Relaxed structures: Ti4Al2BC

In Ti4Al2BC, one C atom in 4 was replaced by N or O. All runs used one cell of 32 atoms, in which the atoms and the lattice relaxed.

Ti4Al2BC (P-3m1), relaxed in PBEsol (Quantum ESPRESSO):
{"group": "P-3m1", "cell": {"a": 3.075, "c": 13.806}, "sites": [["Al", "2d", "1/3", "2/3", 0.2542], ["B", "1a", 0, 0, 0], ["C", "1b", 0, 0, 0.5], ["Ti", "2d", "1/3", "2/3", 0.5818], ["Ti", "2d", "1/3", "2/3", 0.9117]]}

N substituting for C in Ti4Al2BC (P-3m1), 1 in 4, relaxed in PBEsol (Quantum ESPRESSO):
{"group": "P-3m1", "cell": {"a": 6.138, "c": 13.766}, "sites": [["Al", "2d", "1/3", "2/3", 0.2551], ["Al", "6i", 0.1657, 0.3315, 0.7456], ["B", "1a", 0, 0, 0], ["B", "3e", 0, 0.5, 0], ["C", "3f", 0, 0.5, 0.5], ["N", "1b", 0, 0, 0.5], ["Ti", "2d", "1/3", "2/3", 0.5824], ["Ti", "2d", "1/3", "2/3", 0.9113], ["Ti", "6i", 0.1655, 0.331, 0.4187], ["Ti", "6i", 0.1666, 0.3333, 0.0885]]}

O substituting for C in Ti4Al2BC (P-3m1), 1 in 4, relaxed in PBEsol (Quantum ESPRESSO):
{"group": "P-3m1", "cell": {"a": 6.14, "c": 13.725}, "sites": [["Al", "2d", "1/3", "2/3", 0.2551], ["Al", "6i", 0.1653, 0.3306, 0.7456], ["B", "1a", 0, 0, 0], ["B", "3e", 0, 0.5, 0], ["C", "3f", 0, 0.5, 0.5], ["O", "1b", 0, 0, 0.5], ["Ti", "2d", "1/3", "2/3", 0.5831], ["Ti", "2d", "1/3", "2/3", 0.911], ["Ti", "6i", 0.1666, 0.3332, 0.0887], ["Ti", "6i", 0.1677, 0.3354, 0.4179]]}
